ScInGa2Se6 (Imm2)

ScInGa2Se6 was modelled from InGaO3 (P63/mmc) by replacing 50% of the In by Sc in an ordered pattern, then replacing O by Se.

We optimised the atoms and lattice with plane-wave r2SCAN in our DFT code, keeping the symmetry. For comparison we relaxed it with the hybrid HSE06 (our DFT code), PBEsol (our DFT code) and the machine-learned potential MACE-MPA-0.

Computing times, on virtual CPUs of a shared AMD EPYC server
Method | k-points | One run
r2SCAN (our DFT code) | 5×5×5 | 5.4 min on 6 CPUs
r2SCAN (VASP) | 5×5×5 | not given
PBEsol (our DFT code) | 5×5×5 | 4.9 min on 4 CPUs
r2SCAN (our DFT code, second run) | 5×5×5 | 2.7 min on 4 CPUs
r2SCANh (our DFT code) | 4×4×4 | 6 min on 16 CPUs
HSE06 (our DFT code) | 4×4×4 | 5.3 min on 16 CPUs
MACE-MPA-0 | n/a | under 1 s on 1 CPU
One run is the wall time to compute the 20-atom cell from scratch, at fixed geometry with those k-points, plus any analysis of its bands, orbitals and charges, which differs between methods. Semilocal runs correct the energies, forces and stresses of r2SCANh (our DFT code) and HSE06 (our DFT code) for a coarse k-mesh, and a single run's time leaves them out.

A machine-learned potential finds that this structure, once disturbed, distorts and gains at least 70 meV per atom. The HSE06 k-mesh is coarse, which can put its gap about 0.1 eV off.

Property | r2SCAN | HSE06 | PBEsol | MACE-MPA-0
Band gap (eV) | 0.00 | 0.24 | 0.00 | n/a
Formation energy (eV/atom) | −0.854 | −0.833 | −0.680 | −0.718
Volume per atom (Å³) | 25.19 | 25.22 | 24.60 | 26.44
Highest TO phonon at Γ (cm⁻¹) | n/a | n/a | 307 | 268

It has no band gap in r2SCAN.

At 0 K, PBEsol finds it unstable, with imaginary vibration at the zone centre (down to 145i cm⁻¹).

Orthorhombic, Imm2 (No. 44), with a = 4.033 Å, b = 35.172 Å, c = 7.102 Å
Se 2b (1/2, 0, 0.485), 2a (0, 0, 0.984), 4d (0, 0.2408, 0.007), 4d (0, 0.4210, 0.668), 4d (0, 0.0759, 0.647), 4d (0, 0.3401, 0.331), 4d (0, 0.1609, 0.345)
Ga 2b (1/2, 0, 0.155), 2a (0, 0, 0.651), 4d (0, 0.2282, 0.375)
Sc 4d (0, 0.3805, 0.015)
In 4d (0, 0.1173, 0.976)

Sc has 6 Se at 2.66 to 2.85 Å; In has 6 Se at 2.72 to 3.04 Å.